Relaxed structures: AgCuAu2Sn2

Films of AgCuAu2Sn2 with (110) faces were cut to different thicknesses. Each has the bulk's composition, and bare surfaces. Indices refer to the conventional cell of the ordered crystal (Cmme). On the tetragonal axes of the simpler crystal in which Cu and Ag aren't told apart, (110) is of the type {112}. The in-plane lattice was held at the bulk's, and all atoms relaxed.

AgCuAu2Sn2 (Cmme), relaxed in PBEsol:
{"group": "Cmme", "cell": {"a": 5.802, "b": 13.289, "c": 5.851}, "sites": [["Ag", "4e", 0.25, 0.25, 0], ["Au", "8m", 0, 0.1148, 0.7296], ["Cu", "4f", 0.25, 0.25, 0.5], ["Sn", "8m", 0, 0.0902, 0.2497]]}

The (110) surface of AgCuAu2Sn2 (Cmme), 5.3 Å film, relaxed in r2SCAN:
12
Lattice="5.9562 0 0 0 7.258 0 0 0 16.8788" pbc="T T F"
Sn 1.51 3.734 6.892
Ag 0.027 1.338 6.992
Au 4.359 3.551 6.97
Cu 2.991 1.343 7.337
Sn 4.442 6.253 7.25
Au 1.561 6.373 7.448
Au 1.561 2.334 9.431
Cu 2.991 0.106 9.542
Sn 4.442 2.455 9.629
Ag 0.027 0.111 9.887
Au 4.359 5.156 9.909
Sn 1.51 4.974 9.987

The (110) surface of AgCuAu2Sn2 (Cmme), 5.3 Å film, relaxed in PBEsol:
12
Lattice="5.8504 0 0 0 7.2503 0 0 0 16.8788" pbc="T T F"
Sn 1.461 3.733 6.899
Ag 0.016 1.339 7.031
Au 4.291 3.555 6.969
Cu 2.943 1.345 7.341
Sn 4.386 6.237 7.263
Au 1.529 6.37 7.456
Au 1.529 2.328 9.423
Cu 2.943 0.103 9.538
Sn 4.386 2.461 9.615
Ag 0.016 0.109 9.848
Au 4.291 5.143 9.91
Sn 1.461 4.965 9.98

The (110) surface of AgCuAu2Sn2 (Cmme), 8.0 Å film, relaxed in r2SCAN:
18
Lattice="5.9562 0 0 0 7.258 0 0 0 19.5369" pbc="T T F"
Au 4.437 3.561 6.817
Sn 1.576 3.715 6.869
Ag 0.065 1.307 6.966
Cu 3.091 1.349 7.4
Sn 4.499 6.214 7.406
Au 1.68 6.384 7.517
Au 1.577 2.346 9.412
Sn 4.496 2.584 9.493
Ag 0 0.144 9.768
Cu 2.978 0.144 9.768
Sn 1.46 4.961 10.044
Au 4.379 5.199 10.125
Au 4.276 1.161 12.019
Sn 1.457 1.331 12.131
Cu 2.865 6.196 12.137
Ag 5.891 6.238 12.571
Sn 4.38 3.831 12.668
Au 1.519 3.985 12.72

The (110) surface of AgCuAu2Sn2 (Cmme), 8.0 Å film, relaxed in PBEsol:
18
Lattice="5.8504 0 0 0 7.2503 0 0 0 19.5369" pbc="T T F"
Au 4.368 3.571 6.845
Sn 1.534 3.73 6.898
Ag 0.065 1.328 7.021
Cu 3.038 1.355 7.408
Sn 4.439 6.215 7.403
Au 1.633 6.394 7.534
Au 1.547 2.341 9.429
Sn 4.422 2.583 9.504
Ag 0 0.143 9.768
Cu 2.925 0.143 9.768
Sn 1.428 4.955 10.033
Au 4.304 5.196 10.108
Au 4.217 1.143 12.003
Sn 1.411 1.322 12.134
Cu 2.813 6.182 12.129
Ag 5.785 6.21 12.516
Sn 4.316 3.807 12.638
Au 1.482 3.967 12.692

The (110) surface of AgCuAu2Sn2 (Cmme), 10.6 Å film, relaxed in r2SCAN:
24
Lattice="5.9562 0 0 0 7.258 0 0 0 22.195" pbc="T T F"
Au 4.391 3.622 6.792
Sn 1.529 3.816 6.883
Ag 0.024 1.366 6.982
Cu 3.089 1.389 7.415
Sn 4.453 6.275 7.368
Au 1.637 6.455 7.658
Au 1.522 2.423 9.344
Sn 4.449 2.636 9.472
Cu 2.982 0.238 9.835
Ag 5.888 0.198 9.761
Sn 1.469 5.012 10.143
Au 4.303 5.247 10.128
Au 4.303 1.136 12.067
Sn 1.469 1.372 12.052
Cu 2.982 6.146 12.36
Ag 5.888 6.186 12.434
Sn 4.449 3.748 12.723
Au 1.522 3.96 12.851
Au 1.637 7.187 14.537
Sn 4.453 0.108 14.827
Cu 3.089 4.995 14.78
Ag 0.024 5.018 15.213
Sn 1.529 2.567 15.312
Au 4.391 2.761 15.403

The (110) surface of AgCuAu2Sn2 (Cmme), 10.6 Å film, relaxed in PBEsol:
24
Lattice="5.8504 0 0 0 7.2503 0 0 0 22.195" pbc="T T F"
Au 4.328 3.614 6.819
Sn 1.49 3.816 6.918
Ag 0.028 1.368 7.035
Cu 3.035 1.383 7.428
Sn 4.399 6.26 7.383
Au 1.6 6.453 7.678
Au 1.496 2.407 9.366
Sn 4.373 2.636 9.486
Ag 5.778 0.204 9.779
Cu 2.915 0.228 9.859
Sn 1.421 4.998 10.129
Au 4.238 5.243 10.124
Au 4.238 1.133 12.071
Sn 1.421 1.379 12.066
Cu 2.915 6.149 12.336
Ag 5.778 6.173 12.415
Sn 4.373 3.741 12.709
Au 1.496 3.97 12.829
Au 1.6 7.174 14.517
Sn 4.399 0.117 14.812
Cu 3.035 4.993 14.767
Ag 0.028 5.008 15.16
Sn 1.49 2.561 15.277
Au 4.328 2.763 15.376
